Relaxed structures from a DFT study of interstitial Al in ZrO2 (Pca21)

They can include metastable forms and reference structures, such as a clean host or a free molecule. Learned potentials proposed many of the starting structures, and made any amorphous part.

A periodic cell (AlO64Zr32, charge +2, net moment 1 μB), relaxed in HSE06:
97
Lattice="10.5722 0 0 5.2861 -10.1442 0 5.2861 0 -10.1948" pbc="T T T"
Zr 13.405 -6.278 -10.18
Zr 18.671 -6.324 -10.177
Zr 8.123 -1.175 -10.194
Zr 13.398 -1.219 -10.169
O 14.674 -9.966 -8.903
O 17.31 -5.3 -8.887
O 12.001 -5.218 -8.919
O 9.333 -4.921 -8.939
O 14.647 -4.871 -8.924
O 11.953 -0.227 -8.915
O 6.822 -0.15 -8.919
O 20.134 -9.939 -8.841
O 16.394 -7.862 -8.486
O 6.037 -2.917 -8.471
O 8.66 -2.257 -8.459
O 11.223 -7.885 -8.399
O 11.267 -2.878 -8.393
O 13.96 -2.186 -8.384
O 8.682 -7.476 -8.291
O 13.839 -7.218 -8.35
Zr 10.457 -6.051 -7.671
Zr 7.744 -3.892 -7.669
Zr 13.04 -8.923 -7.569
Zr 17.861 -8.909 -7.611
Zr 15.634 -6.183 -7.626
Zr 13.037 -3.842 -7.646
Zr 5.171 -1.351 -7.607
Zr 10.31 -1.238 -7.623
Al 9.954 -8.759 -7.43
O 11.236 -9.803 -6.595
O 8.78 -9.918 -6.514
O 6.469 -5.154 -6.353
O 9.127 -4.935 -6.384
O 14.403 -4.841 -6.352
O 14.137 -10.093 -6.313
O 11.774 -5.193 -6.344
O 11.467 -0.055 -6.333
O 9.847 -7.435 -6.132
O 7.073 -2.662 -6.03
O 15.076 -7.281 -5.893
O 12.447 -2.78 -5.895
O 17.616 -7.827 -5.84
O 9.79 -2.284 -5.829
O 4.529 -2.165 -5.846
O 12.499 -7.877 -5.704
Zr 8.099 -6.26 -5.117
Zr 13.392 -6.229 -5.061
Zr 5.432 -3.858 -5.078
Zr 13.351 -1.145 -5.113
Zr 15.908 -8.871 -4.958
Zr 10.761 -3.867 -5.041
Zr 8.101 -1.302 -4.933
Zr 10.741 -8.606 -4.665
O 6.76 -0.099 -3.872
O 9.391 -10.02 -3.847
O 6.766 -5.273 -3.824
O 12.081 -5.208 -3.772
O 9.342 -4.877 -3.832
O 14.722 -4.907 -3.795
O 12.044 -0.157 -3.825
O 14.701 -10.033 -3.734
O 8.857 -7.454 -3.537
O 6.136 -2.815 -3.389
O 3.429 -2.243 -3.359
O 6.089 -7.926 -3.252
O 14.03 -7.343 -3.318
O 11.35 -2.871 -3.292
O 8.726 -2.256 -3.235
O 11.404 -8.013 -2.85
Zr 7.826 -8.989 -2.585
Zr 10.458 -6.218 -2.555
Zr 5.16 -1.2 -2.592
Zr 13.165 -9.006 -2.456
Zr 5.15 -6.259 -2.513
Zr 7.803 -3.941 -2.524
Zr 13.135 -3.869 -2.51
Zr 10.484 -1.243 -2.495
O 9.191 -9.982 -1.299
O 6.526 -5.238 -1.268
O 3.887 -4.942 -1.257
O 9.182 -4.917 -1.28
O 6.568 -0.255 -1.291
O 1.292 -0.204 -1.293
O 14.511 -10.01 -1.191
O 11.857 -5.302 -1.239
O 7.24 -7.937 -0.783
O 9.815 -7.291 -0.761
O 1.937 -2.867 -0.766
O 4.578 -2.239 -0.83
O 4.579 -7.314 -0.748
O 7.236 -2.881 -0.723
O 9.877 -2.238 -0.723
O 12.583 -8.059 -0.573
Zr 5.532 -8.996 -0.087
Zr 10.713 -8.989 -0.094
Zr 5.458 -3.861 -0.02
Zr 10.776 -3.932 -0.033

A periodic cell (AlO64Zr32, charge +3), relaxed in DD-RSH-CAM:
97
Lattice="10.5722 0 0 5.2861 -10.1442 0 5.2861 0 -10.1948" pbc="T T T"
Zr 18.734 -6.164 -10.165
Zr 13.308 -6.073 -10.159
Zr 16.031 -3.908 -10.188
Zr 10.756 -3.823 -10.168
Zr 8.05 -1.375 -10.169
Zr 10.769 -8.93 -10.126
Zr 13.518 -1.242 -10.127
Zr 16.621 -8.879 -10.04
Al 13.921 -8.782 -10.044
O 12.61 -9.808 -9.16
O 15.071 -9.927 -9.095
O 12.04 -5.154 -8.863
O 17.363 -5.142 -8.883
O 14.695 -4.981 -8.902
O 9.418 -4.86 -8.871
O 15.101 -0.084 -8.936
O 17.77 -10.103 -8.842
O 13.935 -7.473 -8.653
O 6.163 -2.688 -8.583
O 8.732 -7.32 -8.505
O 11.367 -2.718 -8.47
O 14.032 -2.34 -8.403
O 8.701 -2.177 -8.418
O 11.314 -7.845 -8.337
O 16.761 -7.782 -8.312
Zr 10.366 -6.259 -7.597
Zr 15.697 -6.241 -7.597
Zr 7.787 -3.845 -7.608
Zr 10.428 -1.157 -7.624
Zr 13.012 -3.845 -7.55
Zr 5.126 -1.361 -7.483
Zr 18.46 -8.755 -7.347
Zr 13.022 -8.743 -7.331
O 14.339 -10.031 -6.386
O 6.419 -0.079 -6.436
O 11.682 -0.075 -6.365
O 9.066 -10.084 -6.293
O 6.401 -5.218 -6.33
O 11.673 -5.211 -6.311
O 9.037 -4.933 -6.306
O 14.349 -4.946 -6.339
O 14.853 -7.448 -6.088
O 9.582 -7.464 -6.003
O 7.028 -2.765 -5.97
O 12.371 -2.822 -5.877
O 9.749 -2.271 -5.941
O 4.423 -2.322 -5.814
O 12.261 -7.818 -5.736
O 17.601 -7.849 -5.734
Zr 15.908 -8.955 -5.088
Zr 8.047 -1.231 -5.108
Zr 10.624 -8.994 -5.042
Zr 8.053 -6.229 -4.989
Zr 13.32 -6.212 -5.017
Zr 5.404 -3.899 -5.013
Zr 10.642 -3.867 -5.04
Zr 13.293 -1.249 -5.025
O 6.674 -0.192 -3.862
O 9.303 -9.998 -3.759
O 14.598 -10.008 -3.826
O 11.973 -5.267 -3.763
O 6.714 -5.2 -3.765
O 9.377 -4.977 -3.769
O 14.624 -4.931 -3.798
O 11.93 -0.182 -3.845
O 13.983 -7.339 -3.39
O 8.658 -2.284 -3.418
O 11.271 -7.975 -3.29
O 5.977 -7.922 -3.301
O 8.664 -7.334 -3.307
O 6.002 -2.828 -3.287
O 11.301 -2.84 -3.346
O 3.355 -2.239 -3.296
Zr 7.682 -9.001 -2.639
Zr 13.071 -9.006 -2.608
Zr 13.017 -3.902 -2.556
Zr 10.417 -6.353 -2.489
Zr 5.109 -6.276 -2.497
Zr 7.772 -3.847 -2.505
Zr 5.102 -1.183 -2.494
Zr 10.386 -1.185 -2.529
O 14.37 -9.994 -1.254
O 9.133 -4.975 -1.251
O 3.842 -4.873 -1.257
O 6.513 -0.166 -1.261
O 1.077 -0.132 -1.285
O 8.876 -10.012 -1.233
O 11.738 -5.276 -1.223
O 6.481 -5.209 -1.228
O 12.648 -7.797 -0.903
O 9.818 -2.309 -0.853
O 7.319 -7.897 -0.75
O 12.435 -2.899 -0.84
O 7.214 -2.844 -0.758
O 4.523 -2.211 -0.769
O 4.649 -7.243 -0.743
O 9.863 -7.577 -0.648
